Crystal record: Al2Ga2PAs2Sb (Amm2)

Al2Ga2PAs2Sb was modelled from In4PAs2Sb (Amm2; itself made from InP by substitution) by replacing In by Ga, then making a 1 + 1 superlattice of Ga and Al (100) planes ({100} on the underlying tetragonal axes).

We optimised the atoms and lattice with plane-wave PBE in VASP, keeping the symmetry. We then ran the hybrid HSE06 (PySCF) and LDA+SOC (GPAW) on the result.

Computing times, on virtual CPUs of a shared server
Method | k-points | One run
PBE (VASP) | 6×4×4 | not given
LDA+SOC (GPAW) | 6×4×4 | 1.8 min on 2 CPUs
r2SCAN (GPAW) | 6×4×4 | 2 min on 6 CPUs
HSE06 (PySCF) | 4×2×2 | not given
One run is the wall time to compute the 8-atom cell from scratch, at fixed geometry with those k-points, plus any analysis of its bands, orbitals and charges, which differs between methods.

The formation energy's elemental references include orthorhombic P. The hardness isn't simulated, but is estimated as 0.151 times the shear modulus, by Teter's empirical rule. In tests on known covalent crystals, that was typically within 20% of the measured hardness, and at times 50% off. It leaves out the hardening of real samples by alloying, dopants and other defects.

Orthorhombic, Amm2 (No. 38), with a = 4.106 Å, b = 8.218 Å, c = 11.601 Å
P 2b (1/2, 0, 0.3742)
As 4d (0, 0.252, 0.1244)
Al 2a (0, 0, 0.0123), 2a (0, 0, 0.4928)
Ga 4e (1/2, 0.237, 0.2482)
Sb 2b (1/2, 0, 0.8756)

Ga has 2 As at 2.51, 1 P at 2.43 and 1 Sb at 2.62 Å.

At 0 K, PBE finds no imaginary vibration at the zone centre.

Property | Method and value
Band gap (eV) | PBE gives 0.27, HSE06 gives 0.89, LDA+SOC gives 0.05
Formation energy (eV/atom) | PBE gives −0.328
Volume per atom (Å³) | PBE gives 24.47
Bulk modulus (GPa) | PBE gives 61
Vickers hardness estimate (GPa) | PBE gives 5.7
Shear modulus (GPa) | PBE gives 38

The PBE gap is so narrow that the bands may be crossed or inverted.